Relaxed structures: Sn2GeSi

In Sn2GeSi, every Ge atom was replaced by C or Pb. Each began in the structure of Sn2GeSi, and the atoms and the lattice relaxed within its symmetry.

Sn2CSi (Pmm2), unstable to distortion according to a learned potential, relaxed in PBE (GPAW):
{"group": "Pmm2", "cell": {"a": 3.148, "b": 4.264, "c": 6.392}, "sites": [["C", "1b", 0, 0.5, 0.7261], ["Si", "1d", 0.5, 0.5, 0.5681], ["Sn", "1a", 0, 0, 0.8858], ["Sn", "1c", 0.5, 0, 0.32]]}

Sn2PbSi (Pmm2), held on the lattice of Sn2GeSi, relaxed in PBE (GPAW):
{"group": "Pmm2", "cell": {"a": 4.287, "b": 4.342, "c": 6.183}, "sites": [["Pb", "1b", 0, 0.5, 0.7287], ["Si", "1d", 0.5, 0.5, 0.4923], ["Sn", "1a", 0, 0, 0.0052], ["Sn", "1c", 0.5, 0, 0.2738]]}
